Relaxed structures: C16H8Br2N2O2

In C16H8Br2N2O2, every N atom was replaced by P, As or Sb. Each began in the structure of C16H8Br2N2O2, and the atoms and the lattice relaxed within its symmetry.

C16H8Br2N2O2 (P21/c), relaxed in HSE06+D3 (VASP):
{"group": "P2_1/c", "cell": {"a": 13.741, "b": 4.526, "c": 11.879, "beta": 110.25}, "sites": [["Br", "4e", 0.4438, 0.2104, 0.3627], ["C", "4e", 0.042, 0.5885, 0.5245], ["C", "4e", 0.0998, 0.6228, 0.6549], ["C", "4e", 0.1714, 0.5914, 0.0436], ["C", "4e", 0.1828, 0.6708, 0.1617], ["C", "4e", 0.2401, 0.1042, 0.5203], ["C", "4e", 0.2637, 0.5604, 0.2589], ["C", "4e", 0.3202, 0.2156, 0.6175], ["C", "4e", 0.3317, 0.133, 0.7349], ["H", "4e", 0.064, 0.7086, 0.8732], ["H", "4e", 0.2308, 0.167, 0.4294], ["H", "4e", 0.2732, 0.6273, 0.3496], ["H", "4e", 0.3752, 0.1317, 0.1027], ["N", "4e", 0.0876, 0.7347, 0.9636], ["O", "4e", 0.0784, 0.0025, 0.2354]]}

C16H8Br2N2O2 (P21/c), relaxed in rVV10 (our DFT code):
{"group": "P2_1/c", "cell": {"a": 13.875, "b": 4.305, "c": 11.804, "beta": 109.3}, "sites": [["Br", "4e", 0.4486, 0.2042, 0.3655], ["C", "4e", 0.0431, 0.5884, 0.525], ["C", "4e", 0.1012, 0.6141, 0.6557], ["C", "4e", 0.1749, 0.5847, 0.0436], ["C", "4e", 0.1852, 0.674, 0.1626], ["C", "4e", 0.2452, 0.1152, 0.5197], ["C", "4e", 0.2667, 0.5657, 0.2601], ["C", "4e", 0.3259, 0.2251, 0.6173], ["C", "4e", 0.3357, 0.1349, 0.7352], ["H", "4e", 0.0664, 0.6942, 0.8717], ["H", "4e", 0.2367, 0.1831, 0.428], ["H", "4e", 0.2758, 0.64, 0.3513], ["H", "4e", 0.3823, 0.1184, 0.1024], ["N", "4e", 0.0897, 0.7272, 0.9631], ["O", "4e", 0.0791, 0.0229, 0.2371]]}

C16H8Br2N2O2 (P21/c), relaxed in r2SCAN+D3(BJ) (our DFT code):
{"group": "P2_1/c", "cell": {"a": 13.795, "b": 4.35, "c": 11.779, "beta": 109.27}, "sites": [["Br", "4e", 0.4447, 0.2053, 0.3627], ["C", "4e", 0.0426, 0.5884, 0.5248], ["C", "4e", 0.1005, 0.615, 0.6553], ["C", "4e", 0.1731, 0.5855, 0.0432], ["C", "4e", 0.1838, 0.6733, 0.1618], ["C", "4e", 0.2425, 0.1141, 0.5193], ["C", "4e", 0.2647, 0.5647, 0.2589], ["C", "4e", 0.3228, 0.2244, 0.6165], ["C", "4e", 0.333, 0.1352, 0.734], ["H", "4e", 0.0653, 0.6969, 0.8726], ["H", "4e", 0.2341, 0.1809, 0.4281], ["H", "4e", 0.274, 0.638, 0.3497], ["H", "4e", 0.3785, 0.1197, 0.1016], ["N", "4e", 0.0888, 0.7283, 0.9632], ["O", "4e", 0.0788, 0.0195, 0.2359]]}

C16H8Br2N2O2 (P21/c), relaxed in r2SCAN+rVV10 (VASP):
{"group": "P2_1/c", "cell": {"a": 13.666, "b": 4.312, "c": 11.649, "beta": 108.45}, "sites": [["Br", "4e", 0.4459, 0.2021, 0.3635], ["C", "4e", 0.0429, 0.5887, 0.5248], ["C", "4e", 0.1012, 0.6094, 0.6556], ["C", "4e", 0.1735, 0.5799, 0.0431], ["C", "4e", 0.1845, 0.675, 0.1624], ["C", "4e", 0.2429, 0.1253, 0.5188], ["C", "4e", 0.2659, 0.5682, 0.2598], ["C", "4e", 0.3234, 0.2345, 0.6164], ["C", "4e", 0.334, 0.1381, 0.7346], ["H", "4e", 0.0653, 0.6849, 0.8714], ["H", "4e", 0.2338, 0.1973, 0.4268], ["H", "4e", 0.2758, 0.6478, 0.3512], ["H", "4e", 0.3792, 0.1044, 0.1014], ["N", "4e", 0.0889, 0.7222, 0.9627], ["O", "4e", 0.0794, 0.0333, 0.237]]}

C16H8Br2P2O2 (P21/c), relaxed in rVV10 (our DFT code) (doubtful: the cells may differ in a second way, such as a distortion that only some of them made, so their differences needn't come from the stated change):
{"group": "P2_1/c", "cell": {"a": 11.978, "b": 4.548, "c": 13.906, "beta": 110.94}, "sites": [["Br", "4e", 0.4053, 0.0171, 0.3763], ["C", "4e", 0.0399, 0.6234, 0.5185], ["C", "4e", 0.0738, 0.7389, 0.6202], ["C", "4e", 0.1684, 0.5385, 0.1454], ["C", "4e", 0.1976, 0.0344, 0.558], ["C", "4e", 0.2293, 0.0913, 0.7411], ["C", "4e", 0.2859, 0.2438, 0.5666], ["C", "4e", 0.3187, 0.204, 0.2469], ["C", "4e", 0.3478, 0.1245, 0.1618], ["H", "4e", 0.0751, 0.6913, 0.7613], ["H", "4e", 0.2081, 0.0376, 0.8091], ["H", "4e", 0.3088, 0.1962, 0.0002], ["H", "4e", 0.4171, 0.538, 0.6692], ["O", "4e", 0.0417, 0.5995, 0.6924], ["P", "4e", 0.1086, 0.6722, 0.9456]]}

C16H8Br2P2O2 (P21/c), relaxed in r2SCAN+D3(BJ) (our DFT code) (doubtful: the cells may differ in a second way, such as a distortion that only some of them made, so their differences needn't come from the stated change):
{"group": "P2_1/c", "cell": {"a": 12.041, "b": 4.498, "c": 13.888, "beta": 110.96}, "sites": [["Br", "4e", 0.4025, 0.0215, 0.3744], ["C", "4e", 0.0387, 0.6257, 0.5181], ["C", "4e", 0.0703, 0.7452, 0.619], ["C", "4e", 0.1649, 0.5328, 0.1442], ["C", "4e", 0.1937, 0.0399, 0.5572], ["C", "4e", 0.2259, 0.0949, 0.7398], ["C", "4e", 0.282, 0.2477, 0.566], ["C", "4e", 0.3154, 0.2023, 0.2458], ["C", "4e", 0.3441, 0.1226, 0.1611], ["H", "4e", 0.0731, 0.6983, 0.7589], ["H", "4e", 0.2051, 0.0411, 0.8076], ["H", "4e", 0.3044, 0.1913, 0.9999], ["H", "4e", 0.4135, 0.5385, 0.6688], ["O", "4e", 0.0399, 0.6051, 0.6911], ["P", "4e", 0.1045, 0.665, 0.9453]]}

C16H8Br2P2O2 (P21/c), relaxed in r2SCAN+rVV10 (VASP) (doubtful: the cells may differ in a second way, such as a distortion that only some of them made, so their differences needn't come from the stated change):
{"group": "P2_1/c", "cell": {"a": 11.877, "b": 4.45, "c": 13.823, "beta": 110.88}, "sites": [["Br", "4e", 0.4018, 0.0023, 0.3763], ["C", "4e", 0.0388, 0.6273, 0.5183], ["C", "4e", 0.0682, 0.7477, 0.119], ["C", "4e", 0.1648, 0.5244, 0.1449], ["C", "4e", 0.1957, 0.0467, 0.5581], ["C", "4e", 0.2248, 0.1074, 0.7408], ["C", "4e", 0.2855, 0.2433, 0.0673], ["C", "4e", 0.3159, 0.1878, 0.2473], ["C", "4e", 0.347, 0.1098, 0.1628], ["H", "4e", 0.07, 0.703, 0.7603], ["H", "4e", 0.2019, 0.0557, 0.8084], ["H", "4e", 0.3097, 0.1832, 0.0013], ["H", "4e", 0.4176, 0.5534, 0.671], ["O", "4e", 0.037, 0.6091, 0.6918], ["P", "4e", 0.106, 0.6609, 0.946]]}

C16H8Br2As2O2 (P21/c), relaxed in rVV10 (our DFT code) (doubtful: the cells may differ in a second way, such as a distortion that only some of them made, so their differences needn't come from the stated change):
{"group": "P2_1/c", "cell": {"a": 11.747, "b": 4.602, "c": 14.442, "beta": 111.61}, "sites": [["As", "4e", 0.1156, 0.6609, 0.943], ["Br", "4e", 0.3982, 0.0431, 0.383], ["C", "4e", 0.0404, 0.6207, 0.5184], ["C", "4e", 0.0744, 0.7368, 0.6157], ["C", "4e", 0.1719, 0.543, 0.1447], ["C", "4e", 0.2091, 0.0423, 0.566], ["C", "4e", 0.2287, 0.0766, 0.74], ["C", "4e", 0.301, 0.2497, 0.5824], ["C", "4e", 0.3212, 0.2183, 0.2539], ["C", "4e", 0.3586, 0.1287, 0.1772], ["H", "4e", 0.0769, 0.6863, 0.7514], ["H", "4e", 0.2019, 0.017, 0.8023], ["H", "4e", 0.3296, 0.1806, 0.0222], ["H", "4e", 0.4304, 0.5335, 0.6905], ["O", "4e", 0.0418, 0.594, 0.6854]]}

C16H8Br2As2O2 (P21/c), relaxed in r2SCAN+D3(BJ) (our DFT code) (doubtful: the cells may differ in a second way, such as a distortion that only some of them made, so their differences needn't come from the stated change):
{"group": "P2_1/c", "cell": {"a": 11.854, "b": 4.547, "c": 14.387, "beta": 111.67}, "sites": [["As", "4e", 0.1104, 0.6547, 0.943], ["Br", "4e", 0.3981, 0.0476, 0.3805], ["C", "4e", 0.0392, 0.6228, 0.518], ["C", "4e", 0.0712, 0.7428, 0.6151], ["C", "4e", 0.1684, 0.5377, 0.1437], ["C", "4e", 0.2039, 0.0465, 0.5644], ["C", "4e", 0.2262, 0.08, 0.7389], ["C", "4e", 0.2955, 0.248, 0.0803], ["C", "4e", 0.3185, 0.2171, 0.2522], ["C", "4e", 0.3542, 0.1282, 0.175], ["H", "4e", 0.075, 0.6937, 0.7498], ["H", "4e", 0.2008, 0.0204, 0.8016], ["H", "4e", 0.323, 0.1792, 0.0198], ["H", "4e", 0.4258, 0.5322, 0.6881], ["O", "4e", 0.0411, 0.5988, 0.6848]]}

C16H8Br2As2O2 (P21/c), relaxed in r2SCAN+rVV10 (VASP) (doubtful: the cells may differ in a second way, such as a distortion that only some of them made, so their differences needn't come from the stated change):
{"group": "P2_1/c", "cell": {"a": 11.723, "b": 4.496, "c": 14.291, "beta": 111.26}, "sites": [["As", "4e", 0.1105, 0.6488, 0.9419], ["Br", "4e", 0.3986, 0.0332, 0.3811], ["C", "4e", 0.039, 0.6243, 0.5179], ["C", "4e", 0.0686, 0.749, 0.1148], ["C", "4e", 0.1679, 0.5292, 0.1436], ["C", "4e", 0.2047, 0.0552, 0.5639], ["C", "4e", 0.2255, 0.0905, 0.7392], ["C", "4e", 0.2973, 0.2369, 0.0796], ["C", "4e", 0.3189, 0.2046, 0.2523], ["C", "4e", 0.3559, 0.1151, 0.1747], ["H", "4e", 0.0714, 0.7001, 0.7513], ["H", "4e", 0.1989, 0.0312, 0.8022], ["H", "4e", 0.3256, 0.1675, 0.0187], ["H", "4e", 0.4283, 0.5476, 0.6878], ["O", "4e", 0.039, 0.6022, 0.686]]}
